Relaxed structures: Si6GeC5

Shear strain was applied to Si6GeC5 between [1-100] and [0001]. The strain is the decrease of the right angle between them, in hundredths of a radian. Indices refer to the conventional cell of the ordered crystal (P31m). Only the atoms relaxed in the strained cells.

Si6GeC5 (P31m), relaxed in LDA (CP2K):
{"group": "P31m", "cell": {"a": 5.503, "c": 5.233}, "sites": [["C", "2b", "1/3", "2/3", 0.3813], ["C", "3c", 0, 0.6512, 0.8805], ["Ge", "1a", 0, 0, 0.3766], ["Si", "1a", 0, 0, 0.9471], ["Si", "2b", "1/3", "2/3", 0.014], ["Si", "3c", 0, 0.6179, 0.518]]}

Si6GeC5 (P31m), +1.5% shear strain between [1-100] and [0001], relaxed in HSE06 (our DFT code):
12
Lattice="-0.0395 -5.2671 0 4.8041 0.036 -2.7737 4.8041 0.036 2.7737" pbc="T T T"
Si 6.364 -5.146 -1.849
C 3.181 -3.233 -1.849
Si 4.782 -2.502 -1.198
C 4.8 -0.592 -1.012
C 1.674 -0.615 -0.88
C 7.927 -0.57 -0.88
Si 1.817 -2.523 -0.787
Si 7.749 -2.481 -0.789
Si 7.965 -5.134 0.925
C 1.58 -3.245 0.924
Ge 4.785 -3.249 0.924
Si 4.8 -0.247 0.925

Si6GeC5 (P31m), +1.5% shear strain between [1-100] and [0001], relaxed in PBEsol (our DFT code):
12
Lattice="-0.0395 -5.2718 0 4.8069 0.0361 -2.7752 4.8069 0.0361 2.7752" pbc="T T T"
C 3.183 -3.239 -1.85
Si 6.367 -5.148 -1.85
Si 4.785 -2.503 -1.201
C 4.803 -0.591 -1.013
C 1.674 -0.614 -0.881
C 7.932 -0.569 -0.881
Si 1.821 -2.524 -0.786
Si 7.752 -2.481 -0.788
Si 7.969 -5.136 0.925
C 1.581 -3.251 0.925
Ge 4.788 -3.254 0.925
Si 4.802 -0.256 0.925

Si6GeC5 (P31m), +1.5% shear strain between [1-100] and [0001], relaxed in r2SCAN (our DFT code):
12
Lattice="-0.0396 -5.2774 0 4.8127 0.0361 -2.7786 4.8127 0.0361 2.7786" pbc="T T T"
Si 6.375 -5.157 -1.852
C 3.187 -3.239 -1.853
Si 4.791 -2.509 -1.194
C 4.809 -0.595 -1.014
C 1.677 -0.618 -0.882
C 7.941 -0.572 -0.882
Si 1.815 -2.53 -0.792
Si 7.769 -2.487 -0.793
Si 7.98 -5.145 0.926
C 1.583 -3.251 0.926
Ge 4.793 -3.255 0.926
Si 4.808 -0.239 0.926

Si6GeC5 (P31m), +1.5% shear strain between [1-100] and [0001], relaxed in LDA (CP2K):
12
Lattice="-0.0392 -5.2325 0 4.7657 0.0358 -2.7515 4.7657 0.0358 2.7515" pbc="T T T"
Si 6.313 -5.111 -1.834
C 3.156 -3.214 -1.835
Si 4.744 -2.486 -1.185
C 4.762 -0.589 -1.002
C 1.659 -0.612 -0.874
C 7.865 -0.567 -0.874
Si 1.8 -2.507 -0.782
Si 7.69 -2.465 -0.784
Si 7.901 -5.099 0.917
C 1.567 -3.226 0.917
Ge 4.747 -3.226 0.917
Si 4.761 -0.241 0.917

Si6GeC5 (P31m), +3% shear strain between [1-100] and [0001], relaxed in HSE06 (our DFT code):
12
Lattice="-0.079 -5.2671 0 4.8041 0.072 -2.7737 4.8041 0.072 2.7737" pbc="T T T"
C 3.16 -3.209 -1.85
Si 6.322 -5.098 -1.848
Si 4.76 -2.466 -1.198
C 4.797 -0.556 -1.011
C 1.67 -0.602 -0.88
C 7.923 -0.511 -0.879
Si 1.797 -2.509 -0.787
Si 7.729 -2.423 -0.79
Si 7.924 -5.074 0.925
C 1.559 -3.233 0.924
Ge 4.766 -3.213 0.924
Si 4.795 -0.211 0.925

Si6GeC5 (P31m), +3% shear strain between [1-100] and [0001], relaxed in PBEsol (our DFT code):
12
Lattice="-0.0791 -5.2718 0 4.8069 0.0721 -2.7752 4.8069 0.0721 2.7752" pbc="T T T"
C 3.162 -3.215 -1.851
Si 6.325 -5.1 -1.849
Si 4.763 -2.467 -1.202
C 4.8 -0.555 -1.012
C 1.671 -0.6 -0.88
C 7.928 -0.51 -0.88
Si 1.8 -2.509 -0.786
Si 7.731 -2.424 -0.789
Si 7.927 -5.076 0.925
C 1.56 -3.239 0.924
Ge 4.769 -3.218 0.924
Si 4.797 -0.219 0.926

Si6GeC5 (P31m), +3% shear strain between [1-100] and [0001], relaxed in r2SCAN (our DFT code):
12
Lattice="-0.0792 -5.2774 0 4.8127 0.0722 -2.7786 4.8127 0.0722 2.7786" pbc="T T T"
Si 6.334 -5.109 -1.852
C 3.165 -3.215 -1.853
Si 4.769 -2.473 -1.194
C 4.805 -0.559 -1.013
C 1.673 -0.605 -0.881
C 7.937 -0.513 -0.881
Si 1.795 -2.516 -0.792
Si 7.748 -2.43 -0.794
Si 7.938 -5.084 0.926
C 1.561 -3.239 0.925
Ge 4.774 -3.218 0.925
Si 4.804 -0.202 0.927

Si6GeC5 (P31m), +3% shear strain between [1-100] and [0001], relaxed in LDA (CP2K):
12
Lattice="-0.0784 -5.2325 0 4.7657 0.0716 -2.7515 4.7657 0.0716 2.7515" pbc="T T T"
Si 6.271 -5.063 -1.834
C 3.135 -3.19 -1.835
Si 4.722 -2.45 -1.186
C 4.758 -0.554 -1.001
C 1.655 -0.599 -0.874
C 7.861 -0.509 -0.873
Si 1.78 -2.493 -0.782
Si 7.67 -2.408 -0.785
Si 7.86 -5.04 0.917
C 1.546 -3.214 0.916
Ge 4.728 -3.19 0.916
Si 4.756 -0.205 0.918

Si6GeC5 (P31m), +4.5% shear strain between [1-100] and [0001], relaxed in HSE06 (our DFT code):
12
Lattice="-0.1185 -5.2671 0 4.8041 0.1081 -2.7737 4.8041 0.1081 2.7737" pbc="T T T"
C 3.138 -3.185 -1.851
Si 6.281 -5.049 -1.848
Si 4.738 -2.43 -1.199
C 4.793 -0.521 -1.01
C 1.666 -0.589 -0.878
C 7.919 -0.452 -0.878
Si 1.776 -2.494 -0.787
Si 7.708 -2.366 -0.791
Si 7.882 -5.013 0.925
C 1.537 -3.221 0.922
Ge 4.746 -3.177 0.922
Si 4.79 -0.175 0.925

Si6GeC5 (P31m), +4.5% shear strain between [1-100] and [0001], relaxed in PBEsol (our DFT code):
12
Lattice="-0.1186 -5.2718 0 4.8069 0.1082 -2.7752 4.8069 0.1082 2.7752" pbc="T T T"
C 3.141 -3.191 -1.853
Si 6.283 -5.052 -1.849
Si 4.74 -2.43 -1.202
C 4.796 -0.519 -1.01
C 1.667 -0.587 -0.879
C 7.924 -0.452 -0.878
Si 1.78 -2.495 -0.786
Si 7.71 -2.367 -0.791
Si 7.885 -5.016 0.925
C 1.539 -3.227 0.923
Ge 4.75 -3.182 0.922
Si 4.792 -0.183 0.926

Si6GeC5 (P31m), +4.5% shear strain between [1-100] and [0001], relaxed in r2SCAN (our DFT code):
12
Lattice="-0.1188 -5.2774 0 4.8127 0.1083 -2.7786 4.8127 0.1083 2.7786" pbc="T T T"
Si 6.293 -5.06 -1.851
C 3.143 -3.191 -1.854
Si 4.747 -2.436 -1.195
C 4.801 -0.523 -1.012
C 1.669 -0.591 -0.88
C 7.933 -0.454 -0.88
Si 1.774 -2.501 -0.791
Si 7.727 -2.372 -0.795
Si 7.896 -5.024 0.927
C 1.54 -3.227 0.924
Ge 4.754 -3.182 0.924
Si 4.799 -0.166 0.927

Si6GeC5 (P31m), +4.5% shear strain between [1-100] and [0001], relaxed in LDA (CP2K):
12
Lattice="-0.1176 -5.2325 0 4.7657 0.1073 -2.7515 4.7657 0.1073 2.7515" pbc="T T T"
Si 6.23 -5.016 -1.833
C 3.113 -3.166 -1.836
Si 4.7 -2.414 -1.187
C 4.755 -0.518 -1
C 1.651 -0.586 -0.872
C 7.857 -0.45 -0.872
Si 1.76 -2.478 -0.782
Si 7.649 -2.351 -0.786
Si 7.818 -4.98 0.918
C 1.525 -3.202 0.915
Ge 4.709 -3.155 0.915
Si 4.751 -0.169 0.918
